Relaxed structures: LaCu2P2

Films of LaCu2P2 were cut with (11-20) or (10-11) faces. Each has the bulk's composition, and bare surfaces. Indices refer to the conventional cell of the ordered crystal (P-3m1). The in-plane lattice was held at the bulk's, and all atoms relaxed.

LaCu2P2 (P-3m1), relaxed in PBEsol:
{"group": "P-3m1", "cell": {"a": 3.93, "c": 6.652}, "sites": [["Cu", "2d", "1/3", "2/3", 0.3685], ["La", "1a", 0, 0, 0], ["P", "2d", "1/3", "2/3", 0.7187]]}

LaCu2P2 (P-3m1), relaxed in r2SCAN+rVV10:
{"group": "P-3m1", "cell": {"a": 3.959, "c": 6.711}, "sites": [["Cu", "2d", "1/3", "2/3", 0.3705], ["La", "1a", 0, 0, 0], ["P", "2d", "1/3", "2/3", 0.7186]]}

The (11-20) surface of LaCu2P2 (P-3m1), 7.9 Å film, relaxed in r2SCAN:
20
Lattice="6.7272 0 0 0 6.8867 0 0 0 18.8952" pbc="T T F"
La 0 3.443 6.407
P 1.85 1.176 6.47
P 4.878 5.711 6.47
Cu 4.069 0.948 6.884
Cu 2.658 5.939 6.884
La 0 0 8.407
P 4.907 2.366 8.389
P 1.82 4.521 8.389
Cu 2.507 2.274 8.474
Cu 4.22 4.613 8.474
Cu 4.22 1.169 10.421
Cu 2.507 5.717 10.421
P 1.82 1.078 10.507
La 0 3.443 10.488
P 4.907 5.809 10.507
Cu 2.658 2.495 12.012
Cu 4.069 4.391 12.012
P 4.878 2.268 12.425
P 1.85 4.619 12.425
La 0 0 12.489

The (11-20) surface of LaCu2P2 (P-3m1), 7.9 Å film, relaxed in PBEsol:
20
Lattice="6.6525 0 0 0 6.8067 0 0 0 18.8952" pbc="T T F"
La 0 3.403 6.445
P 1.824 1.166 6.486
P 4.829 5.641 6.486
Cu 4.037 0.945 6.896
Cu 2.616 5.862 6.896
La 0 0 8.419
P 4.852 2.345 8.411
P 1.8 4.462 8.411
Cu 2.461 2.23 8.497
Cu 4.191 4.576 8.497
Cu 4.191 1.173 10.398
Cu 2.461 5.634 10.398
P 1.8 1.058 10.484
La 0 3.403 10.476
P 4.852 5.748 10.484
Cu 2.616 2.458 12
Cu 4.037 4.348 12
P 4.829 2.238 12.409
P 1.824 4.569 12.409
La 0 0 12.45

The (11-20) surface of LaCu2P2 (P-3m1), 7.9 Å film, relaxed in r2SCAN+rVV10:
20
Lattice="6.7115 0 0 0 6.8565 0 0 0 18.8952" pbc="T T F"
La 0 3.428 6.409
P 1.847 1.17 6.471
P 4.865 5.687 6.471
Cu 4.061 0.947 6.89
Cu 2.65 5.909 6.89
La 0 0 8.409
P 4.895 2.359 8.395
P 1.817 4.497 8.395
Cu 2.5 2.258 8.482
Cu 4.212 4.599 8.482
Cu 4.212 1.171 10.414
Cu 2.5 5.686 10.414
P 1.817 1.069 10.5
La 0 3.428 10.486
P 4.895 5.787 10.5
Cu 2.65 2.481 12.005
Cu 4.061 4.376 12.005
P 4.865 2.258 12.424
P 1.847 4.598 12.424
La 0 0 12.486

The (10-11) surface of LaCu2P2 (P-3m1), 12.1 Å film, relaxed in r2SCAN:
20
Lattice="3.976 0 0 -1.988 7.5573 0 0 0 23.8967" pbc="T T F"
P 1.988 6.976 7.141
Cu 0 5.915 7.202
La 1.988 1.538 7.275
P 0 3.686 7.521
Cu 1.988 4.775 8.246
Cu 1.988 7.426 9.465
P 1.988 0.933 10.211
La 0 3.156 10.4
P 1.988 5.366 10.593
Cu 0 6.425 11.359
Cu 1.988 1.413 12.538
P 0 2.472 13.304
La 1.988 4.682 13.496
P 0 6.905 13.685
Cu 0 0.412 14.432
Cu 0 3.063 15.65
P 1.988 4.152 16.376
La 0 6.3 16.622
Cu 1.988 1.923 16.695
P 0 0.862 16.756

The (10-11) surface of LaCu2P2 (P-3m1), 12.1 Å film, relaxed in PBEsol:
20
Lattice="3.9299 0 0 -1.9649 7.4725 0 0 0 23.8967" pbc="T T F"
P 1.965 6.911 7.172
La 1.965 1.53 7.325
Cu 0 5.863 7.284
P 0 3.641 7.568
Cu 1.965 4.707 8.306
Cu 1.965 7.356 9.469
P 1.965 0.922 10.225
La 0 3.124 10.421
P 1.965 5.312 10.608
Cu 0 6.346 11.377
Cu 1.965 1.404 12.519
P 0 2.438 13.289
La 1.965 4.626 13.476
P 0 6.828 13.671
Cu 0 0.394 14.427
Cu 0 3.043 15.59
P 1.965 4.109 16.328
Cu 1.965 1.887 16.613
La 0 6.22 16.572
P 0 0.839 16.725

The (10-11) surface of LaCu2P2 (P-3m1), 12.1 Å film, relaxed in r2SCAN+rVV10:
20
Lattice="3.9586 0 0 -1.9793 7.5364 0 0 0 23.8967" pbc="T T F"
P 1.979 6.963 7.148
Cu 0 5.906 7.23
La 1.979 1.541 7.283
P 0 3.683 7.533
Cu 1.979 4.767 8.268
Cu 1.979 7.407 9.468
P 1.979 0.93 10.214
La 0 3.149 10.406
P 1.979 5.355 10.599
Cu 0 6.41 11.365
Cu 1.979 1.406 12.532
P 0 2.461 13.298
La 1.979 4.667 13.491
P 0 6.886 13.683
Cu 0 0.41 14.429
Cu 0 3.05 15.629
P 1.979 4.134 16.364
La 0 6.275 16.614
P 0 0.854 16.749
Cu 1.979 1.91 16.667
